Relaxed structures: MgGeP2

Biaxial strain was applied to MgGeP2 in the (100) plane. Positive strain is tensile. The atoms and the rest of the lattice relaxed, so that the only stress is the imposed one.

MgGeP2 (I-42d), -2% biaxial strain in the (100) plane, relaxed in HSE06 (our DFT code):
{"group": "I2_12_12_1", "cell": {"a": 5.646, "b": 5.872, "c": 10.405}, "sites": [["Ge", "4c", 0, 0.25, 0.1261], ["Mg", "4c", 0, 0.25, 0.6232], ["P", "4a", 0.222, 0.5, 0.25], ["P", "4b", 0.25, 0.0326, 0]]}

MgGeP2 (I-42d), -2% biaxial strain in the (100) plane, relaxed in PBEsol (our DFT code):
{"group": "I2_12_12_1", "cell": {"a": 5.653, "b": 5.885, "c": 10.337}, "sites": [["Ge", "4c", 0, 0.25, 0.1262], ["Mg", "4c", 0, 0.25, 0.6229], ["P", "4a", 0.2228, 0.5, 0.25], ["P", "4b", 0.25, 0.0324, 0]]}

MgGeP2 (I-42d), -2% biaxial strain in the (100) plane, relaxed in r2SCAN (our DFT code):
{"group": "I2_12_12_1", "cell": {"a": 5.65, "b": 5.875, "c": 10.404}, "sites": [["Ge", "4c", 0, 0.25, 0.126], ["Mg", "4c", 0, 0.25, 0.6232], ["P", "4a", 0.2221, 0.5, 0.25], ["P", "4b", 0.25, 0.0325, 0]]}

MgGeP2 (I-42d), -2% biaxial strain in the (100) plane, relaxed in LDA (GPAW):
{"group": "I2_12_12_1", "cell": {"a": 5.604, "b": 5.835, "c": 10.302}, "sites": [["Ge", "4c", 0, 0.25, 0.1263], ["Mg", "4c", 0, 0.25, 0.6229], ["P", "4a", 0.2247, 0.5, 0.25], ["P", "4b", 0.25, 0.0307, 0]]}

MgGeP2 (I-42d), -2% biaxial strain in the (100) plane, relaxed in r2SCAN+D3(BJ)-ATM (our DFT code):
{"group": "I2_12_12_1", "cell": {"a": 5.632, "b": 5.858, "c": 10.352}, "sites": [["Ge", "4c", 0, 0.25, 0.1261], ["Mg", "4c", 0, 0.25, 0.6231], ["P", "4a", 0.2226, 0.5, 0.25], ["P", "4b", 0.25, 0.0322, 0]]}

MgGeP2 (I-42d), -2% biaxial strain in the (100) plane, relaxed in HISS+SOC (our DFT code):
{"group": "I2_12_12_1", "cell": {"a": 5.625, "b": 5.848, "c": 10.343}, "sites": [["Ge", "4c", 0, 0.25, 0.126], ["Mg", "4c", 0, 0.25, 0.6233], ["P", "4a", 0.2203, 0.5, 0.25], ["P", "4b", 0.25, 0.0341, 0]]}

MgGeP2 (I-42d), -1% biaxial strain in the (100) plane, relaxed in HSE06 (our DFT code):
{"group": "I2_12_12_1", "cell": {"a": 5.704, "b": 5.817, "c": 10.511}, "sites": [["Ge", "4c", 0, 0.25, 0.1255], ["Mg", "4c", 0, 0.25, 0.6241], ["P", "4a", 0.2206, 0.5, 0.25], ["P", "4b", 0.25, 0.0316, 0]]}

MgGeP2 (I-42d), -1% biaxial strain in the (100) plane, relaxed in PBEsol (our DFT code):
{"group": "I2_12_12_1", "cell": {"a": 5.711, "b": 5.827, "c": 10.442}, "sites": [["Ge", "4c", 0, 0.25, 0.1256], ["Mg", "4c", 0, 0.25, 0.624], ["P", "4a", 0.2213, 0.5, 0.25], ["P", "4b", 0.25, 0.0313, 0]]}

MgGeP2 (I-42d), -1% biaxial strain in the (100) plane, relaxed in r2SCAN (our DFT code):
{"group": "I2_12_12_1", "cell": {"a": 5.708, "b": 5.821, "c": 10.51}, "sites": [["Ge", "4c", 0, 0.25, 0.1255], ["Mg", "4c", 0, 0.25, 0.6242], ["P", "4a", 0.2208, 0.5, 0.25], ["P", "4b", 0.25, 0.0315, 0]]}

MgGeP2 (I-42d), -1% biaxial strain in the (100) plane, relaxed in LDA (GPAW):
{"group": "I2_12_12_1", "cell": {"a": 5.661, "b": 5.777, "c": 10.407}, "sites": [["Ge", "4c", 0, 0.25, 0.1256], ["Mg", "4c", 0, 0.25, 0.624], ["P", "4a", 0.2231, 0.5, 0.25], ["P", "4b", 0.25, 0.0295, 0]]}

MgGeP2 (I-42d), -1% biaxial strain in the (100) plane, relaxed in r2SCAN+D3(BJ)-ATM (our DFT code):
{"group": "I2_12_12_1", "cell": {"a": 5.689, "b": 5.803, "c": 10.457}, "sites": [["Ge", "4c", 0, 0.25, 0.1255], ["Mg", "4c", 0, 0.25, 0.6241], ["P", "4a", 0.2212, 0.5, 0.25], ["P", "4b", 0.25, 0.0311, 0]]}

MgGeP2 (I-42d), -1% biaxial strain in the (100) plane, relaxed in HISS+SOC (our DFT code):
{"group": "I2_12_12_1", "cell": {"a": 5.682, "b": 5.794, "c": 10.448}, "sites": [["Ge", "4c", 0, 0.25, 0.1255], ["Mg", "4c", 0, 0.25, 0.6242], ["P", "4a", 0.2189, 0.5, 0.25], ["P", "4b", 0.25, 0.0332, 0]]}

MgGeP2 (I-42d), +1% biaxial strain in the (100) plane, relaxed in HSE06 (our DFT code):
{"group": "I2_12_12_1", "cell": {"a": 5.705, "b": 5.819, "c": 10.723}, "sites": [["Ge", "4c", 0, 0.25, 0.1255], ["Mg", "4c", 0, 0.25, 0.6242], ["P", "4a", 0.2204, 0, 0.25], ["P", "4b", 0.25, 0.4682, 0]]}

MgGeP2 (I-42d), +1% biaxial strain in the (100) plane, relaxed in PBEsol (our DFT code):
{"group": "I2_12_12_1", "cell": {"a": 5.709, "b": 5.826, "c": 10.653}, "sites": [["Ge", "4c", 0, 0.25, 0.1255], ["Mg", "4c", 0, 0.25, 0.6241], ["P", "4a", 0.2211, 0, 0.25], ["P", "4b", 0.25, 0.4686, 0]]}

MgGeP2 (I-42d), +1% biaxial strain in the (100) plane, relaxed in r2SCAN (our DFT code):
{"group": "I2_12_12_1", "cell": {"a": 5.709, "b": 5.823, "c": 10.723}, "sites": [["Ge", "4c", 0, 0.25, 0.1254], ["Mg", "4c", 0, 0.25, 0.6242], ["P", "4a", 0.2206, 0, 0.25], ["P", "4b", 0.25, 0.4684, 0]]}

MgGeP2 (I-42d), +1% biaxial strain in the (100) plane, relaxed in LDA (GPAW):
{"group": "I2_12_12_1", "cell": {"a": 5.657, "b": 5.775, "c": 10.618}, "sites": [["Ge", "4c", 0, 0.25, 0.1256], ["Mg", "4c", 0, 0.25, 0.6241], ["P", "4a", 0.2229, 0, 0.25], ["P", "4b", 0.25, 0.4703, 0]]}

MgGeP2 (I-42d), +1% biaxial strain in the (100) plane, relaxed in r2SCAN+D3(BJ)-ATM (our DFT code):
{"group": "I2_12_12_1", "cell": {"a": 5.689, "b": 5.804, "c": 10.669}, "sites": [["Ge", "4c", 0, 0.25, 0.1255], ["Mg", "4c", 0, 0.25, 0.6242], ["P", "4a", 0.2211, 0, 0.25], ["P", "4b", 0.25, 0.4688, 0]]}

MgGeP2 (I-42d), +1% biaxial strain in the (100) plane, relaxed in HISS+SOC (our DFT code):
{"group": "I2_12_12_1", "cell": {"a": 5.684, "b": 5.797, "c": 10.659}, "sites": [["Ge", "4c", 0, 0.25, 0.1254], ["Mg", "4c", 0, 0.25, 0.6243], ["P", "4a", 0.2186, 0, 0.25], ["P", "4b", 0.25, 0.4666, 0]]}

MgGeP2 (I-42d), +2% biaxial strain in the (100) plane, relaxed in HSE06 (our DFT code):
{"group": "I2_12_12_1", "cell": {"a": 5.647, "b": 5.877, "c": 10.829}, "sites": [["Ge", "4c", 0, 0.25, 0.1259], ["Mg", "4c", 0, 0.25, 0.6235], ["P", "4a", 0.2215, 0, 0.25], ["P", "4b", 0.25, 0.4671, 0]]}

MgGeP2 (I-42d), +2% biaxial strain in the (100) plane, relaxed in PBEsol (our DFT code):
{"group": "I2_12_12_1", "cell": {"a": 5.648, "b": 5.884, "c": 10.758}, "sites": [["Ge", "4c", 0, 0.25, 0.126], ["Mg", "4c", 0, 0.25, 0.6233], ["P", "4a", 0.2223, 0, 0.25], ["P", "4b", 0.25, 0.4674, 0]]}

MgGeP2 (I-42d), +2% biaxial strain in the (100) plane, relaxed in r2SCAN (our DFT code):
{"group": "I2_12_12_1", "cell": {"a": 5.651, "b": 5.881, "c": 10.829}, "sites": [["Ge", "4c", 0, 0.25, 0.1259], ["Mg", "4c", 0, 0.25, 0.6235], ["P", "4a", 0.2217, 0, 0.25], ["P", "4b", 0.25, 0.4673, 0]]}

MgGeP2 (I-42d), +2% biaxial strain in the (100) plane, relaxed in LDA (GPAW):
{"group": "I2_12_12_1", "cell": {"a": 5.595, "b": 5.832, "c": 10.723}, "sites": [["Ge", "4c", 0, 0.25, 0.1261], ["Mg", "4c", 0, 0.25, 0.6232], ["P", "4a", 0.2242, 0, 0.25], ["P", "4b", 0.25, 0.469, 0]]}

MgGeP2 (I-42d), +2% biaxial strain in the (100) plane, relaxed in r2SCAN+D3(BJ)-ATM (our DFT code):
{"group": "I2_12_12_1", "cell": {"a": 5.63, "b": 5.862, "c": 10.774}, "sites": [["Ge", "4c", 0, 0.25, 0.1259], ["Mg", "4c", 0, 0.25, 0.6234], ["P", "4a", 0.2222, 0, 0.25], ["P", "4b", 0.25, 0.4677, 0]]}

MgGeP2 (I-42d), +2% biaxial strain in the (100) plane, relaxed in HISS+SOC (our DFT code):
{"group": "I2_12_12_1", "cell": {"a": 5.628, "b": 5.855, "c": 10.765}, "sites": [["Ge", "4c", 0, 0.25, 0.1259], ["Mg", "4c", 0, 0.25, 0.6236], ["P", "4a", 0.2196, 0, 0.25], ["P", "4b", 0.25, 0.4654, 0]]}

MgGeP2 (I-42d), +2% biaxial strain in the (100) plane, other dimensions held, relaxed in HSE06 (our DFT code):
{"group": "I2_12_12_1", "cell": {"a": 5.762, "b": 5.877, "c": 10.829}, "sites": [["Ge", "4c", 0, 0.25, 0.1254], ["Mg", "4c", 0, 0.25, 0.6243], ["P", "4a", 0.2192, 0, 0.25], ["P", "4b", 0.25, 0.4671, 0]]}

MgGeP2 (I-42d), +2% biaxial strain in the (100) plane, other dimensions held, relaxed in PBEsol (our DFT code):
{"group": "I2_12_12_1", "cell": {"a": 5.769, "b": 5.884, "c": 10.758}, "sites": [["Ge", "4c", 0, 0.25, 0.1254], ["Mg", "4c", 0, 0.25, 0.6242], ["P", "4a", 0.2198, 0, 0.25], ["P", "4b", 0.25, 0.4676, 0]]}

MgGeP2 (I-42d), +2% biaxial strain in the (100) plane, other dimensions held, relaxed in r2SCAN (our DFT code):
{"group": "I2_12_12_1", "cell": {"a": 5.765, "b": 5.881, "c": 10.829}, "sites": [["Ge", "4c", 0, 0.25, 0.1254], ["Mg", "4c", 0, 0.25, 0.6243], ["P", "4a", 0.2195, 0, 0.25], ["P", "4b", 0.25, 0.4675, 0]]}

MgGeP2 (I-42d), +2% biaxial strain in the (100) plane, other dimensions held, relaxed in LDA (GPAW):
{"group": "I2_12_12_1", "cell": {"a": 5.718, "b": 5.832, "c": 10.723}, "sites": [["Ge", "4c", 0, 0.25, 0.1255], ["Mg", "4c", 0, 0.25, 0.6242], ["P", "4a", 0.2216, 0, 0.25], ["P", "4b", 0.25, 0.4692, 0]]}

MgGeP2 (I-42d), +2% biaxial strain in the (100) plane, other dimensions held, relaxed in r2SCAN+D3(BJ)-ATM (our DFT code):
{"group": "I2_12_12_1", "cell": {"a": 5.747, "b": 5.862, "c": 10.774}, "sites": [["Ge", "4c", 0, 0.25, 0.1254], ["Mg", "4c", 0, 0.25, 0.6243], ["P", "4a", 0.2199, 0, 0.25], ["P", "4b", 0.25, 0.4678, 0]]}

MgGeP2 (I-42d), +2% biaxial strain in the (100) plane, other dimensions held, relaxed in HISS+SOC (our DFT code):
{"group": "I2_12_12_1", "cell": {"a": 5.74, "b": 5.855, "c": 10.765}, "sites": [["Ge", "4c", 0, 0.25, 0.1254], ["Mg", "4c", 0, 0.25, 0.6243], ["P", "4a", 0.2174, 0, 0.25], ["P", "4b", 0.25, 0.4654, 0]]}
